Crystal record: AsSeF (P21)

AsSeF was modelled from POF (P1) by replacing P by As, then replacing O by Se.

How was it computed?
The geometry is from rVV10 (our DFT code, 420 eV cutoff) under symmetry constraints. Values from the hybrid HSE06+D3(BJ) (our DFT code) and the machine-learned potential SevenNet-0+D3(BJ) follow a separate relaxation.

Computing times, on virtual CPUs of a shared AMD EPYC server
Method | k-points | One run
rVV10 (our DFT code) | 5×6×4 | 42 s on 1 CPU
r2SCAN+D3(BJ) (our DFT code) | 5×6×4 | 32 s on 1 CPU
rMS-RPBEl (VASP) | 5×6×4 | not given
HISS (our DFT code) | 3×4×3 | 1.7 min on 1 CPU
HSE06+D3(BJ) (our DFT code) | 3×4×3 | 82 s on 1 CPU
SevenNet-0+D3(BJ) | n/a | under 1 s on 1 CPU
One run is the wall time to compute the 6-atom cell from scratch, at fixed geometry with those k-points, plus any analysis of its bands, orbitals and charges, which differs between methods. Semilocal runs correct the energies, forces and stresses of HISS (our DFT code) and HSE06+D3(BJ) (our DFT code) for a coarse k-mesh, and a single run's time leaves them out.

The cell's proportions changed by 43% as it relaxed. HSE06+D3(BJ) (our DFT code): In tests on layered crystals, this functional made a layer's own lattice about 1% too small, and put the layers about 3% too close. The HSE06+D3(BJ) k-mesh is coarse, which can put its gap about 0.05 eV off. The geometry comes from the rVV10 functional, which tends to make lattice constants too large, by up to about 3%.

Where are the atoms?
{"space_group": "P21 (No. 4)", "abc_angstrom": [4.242, 5.667, 5.578], "angles": [90, 110.34, 90], "sites": [["Se", "2a", 0.3281, 0.1324, 0.1132], ["F", "2a", 0.0393, 0.9146, 0.5586], ["As", "2a", 0.1925, 0.5303, 0.2413]]}

What is known of its stability?
At 0 K, rVV10 finds no imaginary vibration at the zone centre.

What does the calculation predict?
Band gap (eV): rVV10 gives 1.39, HSE06+D3(BJ) gives 2.47
Formation energy (eV/atom): rVV10 gives −0.971, HSE06+D3(BJ) gives −0.926, SevenNet-0+D3(BJ) gives −0.837
Volume per atom (Å³): rVV10 gives 20.95, HSE06+D3(BJ) gives 20.11, SevenNet-0+D3(BJ) gives 20.15
Bulk modulus (GPa): rVV10 gives 21, HSE06+D3(BJ) gives 18, SevenNet-0+D3(BJ) gives 10

In rVV10 the gap is indirect; the valence edge is mainly Se p; the conduction edge is mainly As p and Se p. LDA in the program GPAW disagrees on the volume per atom, giving 17.72 Å³. Local-orbital LDA in the program CP2K disagrees on the volume per atom, giving 17.94 Å³. The cohesive energies that follow leave out zero-point motion and spin-orbit coupling. Auxiliary-field quantum Monte Carlo (AFQMC, in our DFT code with VASP) gives a cohesive energy of 3.10 ± 0.08 eV/atom at the rVV10 geometry, while PBEsol gives 3.49, r2SCAN gives 3.06, Hartree-Fock gives 1.13 and the RPA on Hartree-Fock's orbitals gives 2.58.